Relaxed structures: GeSi3C3

Hydrostatic pressure was applied to GeSi3C3. The atoms and the lattice relaxed at each pressure.

GeSi3C3 (R3m), unstable to distortion according to a learned potential, relaxed in PBEsol (VASP):
{"group": "R3m", "cell": {"a": 2.988, "c": 65.267}, "sites": [["C", "3a", 0, 0, 0.0184], ["C", "3a", 0, 0, 0.3984], ["C", "3a", 0, 0, 0.4228], ["C", "3a", 0, 0, 0.6925], ["C", "3a", 0, 0, 0.816], ["C", "3a", 0, 0, 0.8395], ["Ge", "3a", 0, 0, 0.1368], ["Ge", "3a", 0, 0, 0.2519], ["Si", "3a", 0, 0, 0.1], ["Si", "3a", 0, 0, 0.2935], ["Si", "3a", 0, 0, 0.5172], ["Si", "3a", 0, 0, 0.5534], ["Si", "3a", 0, 0, 0.7214], ["Si", "3a", 0, 0, 0.9883]]}

GeSi3C3 (R3m), at 2.5 GPa, relaxed in r2SCAN (VASP):
{"group": "R3m", "cell": {"a": 3.006, "c": 64.362}, "sites": [["C", "3a", 0, 0, 0.1599], ["C", "3a", 0, 0, 0.1841], ["C", "3a", 0, 0, 0.3083], ["C", "3a", 0, 0, 0.5773], ["C", "3a", 0, 0, 0.6024], ["C", "3a", 0, 0, 0.9828], ["Ge", "3a", 0, 0, 0.7472], ["Ge", "3a", 0, 0, 0.8631], ["Si", "3a", 0, 0, 0.0126], ["Si", "3a", 0, 0, 0.2791], ["Si", "3a", 0, 0, 0.446], ["Si", "3a", 0, 0, 0.4825], ["Si", "3a", 0, 0, 0.7044], ["Si", "3a", 0, 0, 0.9003]]}

GeSi3C3 (R3m), at 2.5 GPa, relaxed in PBEsol (VASP):
{"group": "R3m", "cell": {"a": 2.97, "c": 64.896}, "sites": [["C", "3a", 0, 0, 0.0182], ["C", "3a", 0, 0, 0.3983], ["C", "3a", 0, 0, 0.4228], ["C", "3a", 0, 0, 0.6922], ["C", "3a", 0, 0, 0.8161], ["C", "3a", 0, 0, 0.8397], ["Ge", "3a", 0, 0, 0.1368], ["Ge", "3a", 0, 0, 0.2522], ["Si", "3a", 0, 0, 0.1], ["Si", "3a", 0, 0, 0.293], ["Si", "3a", 0, 0, 0.5175], ["Si", "3a", 0, 0, 0.5537], ["Si", "3a", 0, 0, 0.7213], ["Si", "3a", 0, 0, 0.9881]]}

GeSi3C3 (R3m), at 5 GPa, relaxed in r2SCAN (VASP):
{"group": "R3m", "cell": {"a": 2.983, "c": 64.104}, "sites": [["C", "3a", 0, 0, 0.1597], ["C", "3a", 0, 0, 0.1839], ["C", "3a", 0, 0, 0.3083], ["C", "3a", 0, 0, 0.5773], ["C", "3a", 0, 0, 0.6023], ["C", "3a", 0, 0, 0.9828], ["Ge", "3a", 0, 0, 0.747], ["Ge", "3a", 0, 0, 0.8631], ["Si", "3a", 0, 0, 0.0128], ["Si", "3a", 0, 0, 0.2792], ["Si", "3a", 0, 0, 0.4458], ["Si", "3a", 0, 0, 0.4822], ["Si", "3a", 0, 0, 0.7054], ["Si", "3a", 0, 0, 0.9002]]}

GeSi3C3 (R3m), at 5 GPa, relaxed in PBEsol (VASP):
{"group": "R3m", "cell": {"a": 2.953, "c": 64.582}, "sites": [["C", "3a", 0, 0, 0.018], ["C", "3a", 0, 0, 0.3982], ["C", "3a", 0, 0, 0.4227], ["C", "3a", 0, 0, 0.6921], ["C", "3a", 0, 0, 0.8163], ["C", "3a", 0, 0, 0.8398], ["Ge", "3a", 0, 0, 0.1368], ["Ge", "3a", 0, 0, 0.2524], ["Si", "3a", 0, 0, 0.1], ["Si", "3a", 0, 0, 0.2928], ["Si", "3a", 0, 0, 0.5178], ["Si", "3a", 0, 0, 0.5539], ["Si", "3a", 0, 0, 0.7212], ["Si", "3a", 0, 0, 0.9879]]}

GeSi3C3 (R3m), at 10 GPa, relaxed in r2SCAN (VASP):
{"group": "R3m", "cell": {"a": 2.942, "c": 63.779}, "sites": [["C", "3a", 0, 0, 0.0174], ["C", "3a", 0, 0, 0.3979], ["C", "3a", 0, 0, 0.4229], ["C", "3a", 0, 0, 0.6917], ["C", "3a", 0, 0, 0.8164], ["C", "3a", 0, 0, 0.8404], ["Ge", "3a", 0, 0, 0.137], ["Ge", "3a", 0, 0, 0.2527], ["Si", "3a", 0, 0, 0.1], ["Si", "3a", 0, 0, 0.293], ["Si", "3a", 0, 0, 0.518], ["Si", "3a", 0, 0, 0.5543], ["Si", "3a", 0, 0, 0.7209], ["Si", "3a", 0, 0, 0.9873]]}

GeSi3C3 (R3m), at 10 GPa, relaxed in PBEsol (VASP):
{"group": "R3m", "cell": {"a": 2.922, "c": 64.055}, "sites": [["C", "3a", 0, 0, 0.16], ["C", "3a", 0, 0, 0.1834], ["C", "3a", 0, 0, 0.3083], ["C", "3a", 0, 0, 0.5773], ["C", "3a", 0, 0, 0.6018], ["C", "3a", 0, 0, 0.9822], ["Ge", "3a", 0, 0, 0.7472], ["Ge", "3a", 0, 0, 0.8632], ["Si", "3a", 0, 0, 0.0124], ["Si", "3a", 0, 0, 0.2791], ["Si", "3a", 0, 0, 0.4457], ["Si", "3a", 0, 0, 0.4817], ["Si", "3a", 0, 0, 0.7076], ["Si", "3a", 0, 0, 0.8999]]}
